Computed properties of ScRhAu4 (C2/m)

This crystal was built from ScPdAu4 (C2/m) by replacing Pd by Rh.

Our DFT code relaxed the cell in PBEsol, with our DFT code's soft PAW datasets, plane waves to 420 eV, Gaussian smearing of 0.1 eV. A copy was also relaxed with the machine-learned potential PET-OMAD-S.

Computing times, on virtual CPUs of a shared AMD EPYC server
Method | k-points | One run
PBEsol (our DFT code) | 9×9×8 | 74 s on 1 CPU
r2SCAN (our DFT code) | 9×9×8 | 1.9 min on 1 CPU
TM (VASP) | 9×9×8 | not given
HSE06 (our DFT code) | 7×7×7 | 47 s on 6 CPUs
PET-OMAD-S | n/a | under 1 s on 1 CPU
One run is the wall time to compute the 6-atom cell from scratch, at fixed geometry with those k-points, plus any analysis of its bands, orbitals and charges, which differs between methods.

The plasma energy is the unscreened one, from the bands' slopes on the Fermi surface, which was sampled on a fine grid of its own, and not on the k-mesh. It is not the plasmon's energy, which is shifted by transitions between bands. Among metals that have been measured, Drude fits to optical data mostly come within 10% of such values for simple and noble metals. They are up to about 40% lower for transition metals and their compounds, and lower still for strongly correlated ones. The mean over directions is a root mean square. Spin-orbit coupling can matter with Au: in tests on metals with 5d elements, it lowered the plasma energy by 5% typically and 17% at most. The resistivity is only the part that phonons cause in a perfect, ordered crystal, by the Boltzmann equation with harmonic phonons and no thermal expansion. In tests, half of 74 compounds measured 1.1 to 2 times r2SCAN's value, or 1.2 to 2.1 times PBEsol's, in part from their defects. A quarter measured more, carbides often several times as much, and a few about a third less than was computed. Spin-orbit coupling is left out, and can matter with Au: in tests with Ta, W, Re, Ir and Pt, leaving it out put the resistivity 4 to 36% low. The mean over directions is the inverse of the mean conductivity, and is near a polycrystal's value.

The crystal is monoclinic (C2/m). Its primitive cell in extended XYZ format, in Å:
6
Lattice="2.5138 -4.2951 -0.0017 2.5138 4.2951 -0.0017 -1.8876 0 4.6034" pbc="T T T"
Sc 0 0 0
Rh 1.57 0 2.3
Au 2.514 -1.404 -0.002
Au 2.514 1.404 -0.002
Au 1.57 -2.86 2.3
Au 1.57 2.86 2.3

Property | Method and value
Formation energy (eV/atom) | PBEsol gives −0.408, PET-OMAD-S gives −0.424
Volume per atom (Å³) | PBEsol gives 16.56, PET-OMAD-S gives 16.50
Resistivity from phonons at 300 K (mean over directions), in μΩ cm | PBEsol gives 21.1
Drude plasma energy (mean over directions), in eV | PBEsol gives 4.00

It has no band gap in PBEsol. It has none in HSE06 either.

At 0 K, PBEsol finds no imaginary vibration in a supercell of 48 atoms, though r2SCAN in our DFT code finds an imaginary vibration in a supercell of 48 atoms, which may only come from too few k-points.